Sr2SeSO2 (Cc)

Sr2SeSO2 was built from MgSO (R3m; itself made from MgO2 by substitution) by making a 1 + 1 superlattice of S and Se (0001) planes (on the ordered crystal's own axes), then replacing Mg by Sr, then rearranging the Se and S atoms into a pattern of space group Cc.

Method
We optimised the atoms and lattice with plane-wave PBEsol in VASP, keeping the symmetry. We then ran the hybrid HSE06@PBE (GPAW) on the result. For comparison we relaxed it with the machine-learned potential SevenNet-0.

Computing times, on virtual CPUs of a shared server
Method | k-points | One run
PBEsol (VASP) | 3×3×3 | not given
r2SCAN (VASP) | 3×3×3 | not given
HSE06@PBE (GPAW) | 2×2×2 | 8.1 min on 8 CPUs
SevenNet-0 | n/a | under 1 s on 1 CPU
One run is the wall time to compute the 24-atom cell from scratch, at fixed geometry with those k-points, plus any analysis of its bands, orbitals and charges, which differs between methods.

The formation energy's elemental references include the S8 molecule.

Structure
The crystal is monoclinic, Cc (No. 9), with a = 15.073 Å, b = 8.260 Å, c = 9.799 Å, β = 124.7°. Its sites are O 4a (0.0571, 0.707, 0.402), 4a (0.3102, 0.540, 0.407), 4a (0.2975, 0.039, 0.383), 4a (0.0508, 0.212, 0.387); Sr 4a (0.4731, 0.030, 0.931), 4a (0.2330, 0.278, 0.452), 4a (0.2254, 0.219, 0.932), 4a (0.4850, 0.467, 0.452); Se 4a (0.4706, 0.276, 0.179), 4a (0.2216, 0.472, 0.184); S 4a (0.2250, 0.023, 0.681), 4a (0.4754, 0.225, 0.685).

Properties
Band gap (eV): PBEsol gives 1.12, HSE06@PBE gives 2.33
Formation energy (eV/atom): PBEsol gives −1.778, SevenNet-0 gives −1.683
Volume per atom (Å³): PBEsol gives 20.91, SevenNet-0 gives 23.08
Bulk modulus (GPa): SevenNet-0 gives 44

In PBEsol the gap is direct in this ordered cell; the valence edge is mainly O p, Se p and S p.

Stability
At 0 K, SevenNet-0 finds no imaginary vibration at the zone centre. In PBEsol another ordering, of space group Pm, lies 7 meV/atom lower.